Relaxed structures from a DFT study of InGaZnO4 (R3m) with Hf on 11.1% of the Zn sites (1.4×10²¹ cm⁻³); crystal with Ga and Zn in separate layers, periodic array of neutral dopants, at the undoped r2SCAN lattice

They can include metastable forms, forms that only their symmetry keeps from distorting, and reference structures, such as a clean host or a free molecule. Many lattices were held, and may come from another functional.

A doped cell (9 Ga, 1 Hf, 9 In, 36 O and 8 Zn atoms), relaxed in r2SCAN on the undoped crystal's lattice:
63
Lattice="-4.966 8.6013 0 9.932 0 0 4.966 -0.9557 -8.5883" pbc="T T T"
Hf 4.97 4.786 -8.55
O 3.315 3.817 -8.106
O 6.626 3.817 -8.107
O 4.969 6.7 -8.096
O 4.97 0.956 -8.048
O 8.291 0.953 -8.03
O 11.581 0.953 -8.03
O 9.936 3.805 -8.033
O 1.662 6.693 -8.035
O 8.277 6.693 -8.035
O 4.97 4.78 -6.26
Ga 4.971 0.964 -6.075
Ga 8.285 0.954 -6.052
Ga 11.587 0.954 -6.051
O 3.308 1.927 -6.135
O 6.633 1.927 -6.136
O 9.936 1.91 -6.072
Ga 9.936 3.813 -6.057
O 1.677 4.761 -6.117
O 8.263 4.76 -6.117
Ga 1.662 6.688 -6.063
Ga 8.278 6.688 -6.062
O 0.004 7.649 -6.072
O 3.332 7.635 -6.105
O 6.608 7.635 -6.106
Ga 3.296 3.801 -5.983
Ga 6.645 3.801 -5.983
Ga 4.97 6.718 -5.96
O 1.675 0.949 -4.109
O 8.264 0.949 -4.11
O 4.97 0.994 -4.135
O 0.004 3.849 -4.107
O 3.367 3.83 -4.092
O 6.573 3.829 -4.092
O 4.97 6.643 -4.067
O -1.651 6.67 -4.111
O 1.659 6.67 -4.111
In 1.686 4.762 -3.074
In 8.254 4.762 -3.074
In 0.004 7.679 -3.126
In 3.318 1.903 -3.015
In 6.621 1.903 -3.013
In 9.936 1.905 -3.047
In 3.31 7.646 -3.013
In 6.63 7.646 -3.012
In 4.97 4.774 -2.92
O 3.34 -0.02 -1.983
O 6.6 -0.021 -1.982
O 9.935 0 -1.975
O 4.97 2.844 -1.951
O 1.655 2.878 -1.986
O 8.285 2.878 -1.985
O 3.281 5.735 -1.953
O 6.658 5.735 -1.953
O 0.004 5.742 -1.933
Zn 3.263 0.048 -0.034
Zn 6.676 0.048 -0.032
Zn 9.936 -0.001 -0.015
Zn 1.679 2.787 -0.033
Zn 8.261 2.788 -0.033
Zn 4.97 2.854 0.001
Zn 3.383 5.758 -0.006
Zn 6.559 5.757 -0.005
